Relaxed structures: SnSi2O6

Biaxial strain was applied to SnSi2O6 in the (001) plane. Positive strain is tensile. Indices refer to the conventional cell of the ordered crystal (C222). The atoms and the rest of the lattice relaxed, so that the only stress is the imposed one.

SnSi2O6 (C222), -1.6% biaxial strain in the (001) plane, relaxed in PBEsol (VASP):
{"group": "C222", "cell": {"a": 5.133, "b": 9.401, "c": 5.997}, "sites": [["O", "4h", 0, 0.2311, 0.5], ["O", "8l", 0.232, 0.3914, 0.1862], ["Si", "4k", 0.25, 0.25, 0.3406], ["Sn", "2b", 0, 0.5, 0]]}

SnSi2O6 (C222), -0.8% biaxial strain in the (001) plane, relaxed in PBEsol (VASP):
{"group": "C222", "cell": {"a": 5.175, "b": 9.477, "c": 5.936}, "sites": [["O", "4h", 0, 0.2315, 0.5], ["O", "8l", 0.2309, 0.3906, 0.1853], ["Si", "4k", 0.25, 0.25, 0.3405], ["Sn", "2b", 0, 0.5, 0]]}

SnSi2O6 (C222), +0.8% biaxial strain in the (001) plane, relaxed in PBEsol (VASP):
{"group": "C222", "cell": {"a": 5.258, "b": 9.63, "c": 5.81}, "sites": [["O", "4h", 0, 0.2322, 0.5], ["O", "8l", 0.2288, 0.3891, 0.1833], ["Si", "4k", 0.25, 0.25, 0.3402], ["Sn", "2b", 0, 0.5, 0]]}

SnSi2O6 (C222), +1.6% biaxial strain in the (001) plane, relaxed in PBEsol (VASP):
{"group": "C222", "cell": {"a": 5.3, "b": 9.707, "c": 5.746}, "sites": [["O", "4h", 0, 0.2325, 0.5], ["O", "8l", 0.2279, 0.3884, 0.1822], ["Si", "4k", 0.25, 0.25, 0.34], ["Sn", "2b", 0, 0.5, 0]]}

SnSi2O6 (C222), +1.6% biaxial strain in the (001) plane, other dimensions held, relaxed in PBEsol (VASP):
{"group": "C222", "cell": {"a": 5.3, "b": 9.707, "c": 5.874}, "sites": [["O", "4h", 0, 0.23, 0.5], ["O", "8l", 0.2215, 0.3878, 0.1855], ["Si", "4k", 0.25, 0.25, 0.3421], ["Sn", "2b", 0, 0.5, 0]]}
